CdV2S6 (C2/m)

CdV2S6 was derived from MnV2S6 (C2/m) by replacing Mn by Cd.

rev-vdW-DF2: plane-wave DFT (VASP), gave the structure
r2SCAN+D3(BJ): meta-GGA DFT (GPAW), at the rev-vdW-DF2 geometry
MS0: meta-GGA DFT (VASP), at the rev-vdW-DF2 geometry

Computing times, on virtual CPUs of a shared Intel Xeon server
Method | k-points | One run
rev-vdW-DF2 (VASP) | 9×5×9 | not given
r2SCAN+D3(BJ) (GPAW) | 9×5×9 | 9.9 min on 8 CPUs
MS0 (VASP) | 9×5×9 | not given
HSE06+D3(BJ) (VASP) | 5×3×5 | not given
PBEsol+DMFT (w2dynamics) | 12×12×4 | not given
One run is the wall time to compute the 9-atom cell from scratch, at fixed geometry with those k-points, plus any analysis of its bands, orbitals and charges, which differs between methods. DMFT's k-points and times are for primitive cells, which can have fewer atoms, and one run covers its bands and all the iterations of its loop.

An atom moved by 1.0 Å as the cell relaxed, so its bonds may not be those that it was built with. The cell's proportions changed by 55% as it relaxed. The formation energy's elemental references include the S8 molecule. MS0 is the first meta-GGA “made simple”. The density of states is a broadened average over interpolated bands, and can be 20% or more from the value at the Fermi level itself.

{"space_group": "C2/m (No. 12)", "abc_angstrom": [12.481, 3.277, 8.409], "angles": [90, 99.75, 90], "sites": [["S", "4i", 0.2279, 0, 0.161], ["S", "4i", 0.1435, 0, 0.5187], ["S", "4i", 0.4934, 0, 0.237], ["V", "4i", 0.6764, 0, 0.3229], ["Cd", "2a", 0, 0, 0]]}

Property | Method and value
Formation energy (eV/atom) | rev-vdW-DF2 gives −0.682
Volume per atom (Å³) | rev-vdW-DF2 gives 18.83
Density of states at E_F (states/eV per atom) | rev-vdW-DF2 gives 0.43, r2SCAN+D3(BJ) gives 0.32, MS0 gives 0.28

It has no band gap in rev-vdW-DF2, and the states at the Fermi level are mainly V d and S p. With 12×6×12 k-points in place of 9×5×9, rev-vdW-DF2 gives a density of states at E_F of 0.35 states/eV per atom. Dynamical mean-field theory (PBEsol+DMFT in w2dynamics; U = 4.9 eV and J = 0.64 eV on V d; a static U of 3 eV on S p) describes the paramagnet at 600 K. Such results depend on U and J, and some true Mott insulators stay metals. The paramagnet is a Fermi liquid. It has a mass enhancement of 1.2 and no large unscreened d moment.